Relaxed structures: YCuIn

In YCuIn, a fraction x of the Cu atoms was replaced by Pd. Every composition used one cell of 9 atoms with 3 of these sites, and the atoms and the lattice relaxed.

YCuIn (P-62m), relaxed in LDA (GPAW):
{"group": "P-62m", "cell": {"a": 7.258, "c": 3.853}, "sites": [["Cu", "1a", 0, 0, 0], ["Cu", "2d", "1/3", "2/3", 0.5], ["In", "3g", 0, 0.7459, 0.5], ["Y", "3f", 0, 0.4105, 0]]}

YCuIn (P-62m), relaxed in r2SCAN+D3(BJ) (our DFT code):
{"group": "P-62m", "cell": {"a": 7.383, "c": 3.917}, "sites": [["Cu", "1a", 0, 0, 0], ["Cu", "2d", "1/3", "2/3", 0.5], ["In", "3g", 0, 0.7467, 0.5], ["Y", "3f", 0, 0.4103, 0]]}

YCuIn (P-62m), relaxed in TM (VASP):
{"group": "P-62m", "cell": {"a": 7.37, "c": 3.91}, "sites": [["Cu", "1a", 0, 0, 0], ["Cu", "2d", "1/3", "2/3", 0.5], ["In", "3g", 0, 0.747, 0.5], ["Y", "3f", 0, 0.4102, 0]]}

YCuIn (P-62m), relaxed in HSE06 (our DFT code):
{"group": "P-62m", "cell": {"a": 7.468, "c": 3.957}, "sites": [["Cu", "1a", 0, 0, 0], ["Cu", "2d", "1/3", "2/3", 0.5], ["In", "3g", 0, 0.7468, 0.5], ["Y", "3f", 0, 0.4102, 0]]}

YCuIn (P-62m), relaxed in HISS (our DFT code):
{"group": "P-62m", "cell": {"a": 7.456, "c": 3.956}, "sites": [["Cu", "1a", 0, 0, 0], ["Cu", "2d", "1/3", "2/3", 0.5], ["In", "3g", 0, 0.7475, 0.5], ["Y", "3f", 0, 0.4105, 0]]}

YCuIn (P-62m), relaxed in optB88-vdW (SIESTA):
{"group": "P-62m", "cell": {"a": 7.456, "c": 3.958}, "sites": [["Cu", "1a", 0, 0, 0], ["Cu", "2d", "1/3", "2/3", 0.5], ["In", "3g", 0, 0.7443, 0.5], ["Y", "3f", 0, 0.4095, 0]]}

Y3Cu2PdIn3 (P-62m), relaxed in PBEsol (our DFT code):
{"group": "P-62m", "cell": {"a": 7.513, "c": 3.802}, "sites": [["Cu", "2d", "1/3", "2/3", 0.5], ["In", "3g", 0, 0.7358, 0.5], ["Pd", "1a", 0, 0, 0], ["Y", "3f", 0, 0.4067, 0]]}

Y3Cu2PdIn3 (P-62m), relaxed in LDA (GPAW):
{"group": "P-62m", "cell": {"a": 7.412, "c": 3.764}, "sites": [["Cu", "2d", "1/3", "2/3", 0.5], ["In", "3g", 0, 0.7351, 0.5], ["Pd", "1a", 0, 0, 0], ["Y", "3f", 0, 0.4069, 0]]}

Y3Cu2PdIn3 (P-62m), relaxed in r2SCAN+D3(BJ) (our DFT code):
{"group": "P-62m", "cell": {"a": 7.542, "c": 3.817}, "sites": [["Cu", "2d", "1/3", "2/3", 0.5], ["In", "3g", 0, 0.7361, 0.5], ["Pd", "1a", 0, 0, 0], ["Y", "3f", 0, 0.4069, 0]]}

Y3Cu2PdIn3 (P-62m), relaxed in TM (VASP):
{"group": "P-62m", "cell": {"a": 7.535, "c": 3.811}, "sites": [["Cu", "2d", "1/3", "2/3", 0.5], ["In", "3g", 0, 0.7367, 0.5], ["Pd", "1a", 0, 0, 0], ["Y", "3f", 0, 0.4071, 0]]}

Y3Cu2PdIn3 (P-62m), relaxed in HSE06 (our DFT code):
{"group": "P-62m", "cell": {"a": 7.628, "c": 3.835}, "sites": [["Cu", "2d", "1/3", "2/3", 0.5], ["In", "3g", 0, 0.7374, 0.5], ["Pd", "1a", 0, 0, 0], ["Y", "3f", 0, 0.4065, 0]]}

Y3Cu2PdIn3 (P-62m), relaxed in HISS (our DFT code):
{"group": "P-62m", "cell": {"a": 7.623, "c": 3.825}, "sites": [["Cu", "2d", "1/3", "2/3", 0.5], ["In", "3g", 0, 0.7375, 0.5], ["Pd", "1a", 0, 0, 0], ["Y", "3f", 0, 0.4064, 0]]}

Y3Cu2PdIn3 (P-62m), relaxed in optB88-vdW (SIESTA):
{"group": "P-62m", "cell": {"a": 7.606, "c": 3.864}, "sites": [["Cu", "2d", "1/3", "2/3", 0.5], ["In", "3g", 0, 0.7337, 0.5], ["Pd", "1a", 0, 0, 0], ["Y", "3f", 0, 0.4059, 0]]}

Y3CuPd2In3 (P-6), relaxed in PBEsol (our DFT code):
{"group": "P-6", "cell": {"a": 7.554, "c": 3.805}, "sites": [["Cu", "1b", 0, 0, 0.5], ["In", "3k", 0.4024, 0.3286, 0.5], ["Pd", "1d", "1/3", "2/3", 0.5], ["Pd", "1e", "2/3", "1/3", 0], ["Y", "3j", 0.0756, 0.3361, 0]]}

Y3CuPd2In3 (P-6), relaxed in TM (VASP):
{"group": "P-6", "cell": {"a": 7.585, "c": 3.814}, "sites": [["Cu", "1b", 0, 0, 0.5], ["In", "3k", 0.4034, 0.3295, 0.5], ["Pd", "1d", "1/3", "2/3", 0.5], ["Pd", "1e", "2/3", "1/3", 0], ["Y", "3j", 0.0749, 0.3346, 0]]}

YPdIn (P-62m), relaxed in r2SCAN (our DFT code):
{"group": "P-62m", "cell": {"a": 7.697, "c": 3.817}, "sites": [["In", "3g", 0, 0.7409, 0.5], ["Pd", "1a", 0, 0, 0], ["Pd", "2d", "1/3", "2/3", 0.5], ["Y", "3f", 0, 0.4082, 0]]}

YPdIn (P-62m), relaxed in PBEsol (our DFT code):
{"group": "P-62m", "cell": {"a": 7.616, "c": 3.787}, "sites": [["In", "3g", 0, 0.7399, 0.5], ["Pd", "1a", 0, 0, 0], ["Pd", "2d", "1/3", "2/3", 0.5], ["Y", "3f", 0, 0.4076, 0]]}

YPdIn (P-62m), relaxed in LDA (GPAW):
{"group": "P-62m", "cell": {"a": 7.531, "c": 3.741}, "sites": [["In", "3g", 0, 0.7395, 0.5], ["Pd", "1a", 0, 0, 0], ["Pd", "2d", "1/3", "2/3", 0.5], ["Y", "3f", 0, 0.4074, 0]]}

YPdIn (P-62m), relaxed in r2SCAN+D3(BJ) (our DFT code):
{"group": "P-62m", "cell": {"a": 7.658, "c": 3.79}, "sites": [["In", "3g", 0, 0.7405, 0.5], ["Pd", "1a", 0, 0, 0], ["Pd", "2d", "1/3", "2/3", 0.5], ["Y", "3f", 0, 0.4079, 0]]}

YPdIn (P-62m), relaxed in TM (VASP):
{"group": "P-62m", "cell": {"a": 7.658, "c": 3.788}, "sites": [["In", "3g", 0, 0.7402, 0.5], ["Pd", "1a", 0, 0, 0], ["Pd", "2d", "1/3", "2/3", 0.5], ["Y", "3f", 0, 0.4072, 0]]}

YPdIn (P-62m), relaxed in HSE06 (our DFT code):
{"group": "P-62m", "cell": {"a": 7.719, "c": 3.804}, "sites": [["In", "3g", 0, 0.7412, 0.5], ["Pd", "1a", 0, 0, 0], ["Pd", "2d", "1/3", "2/3", 0.5], ["Y", "3f", 0, 0.4089, 0]]}
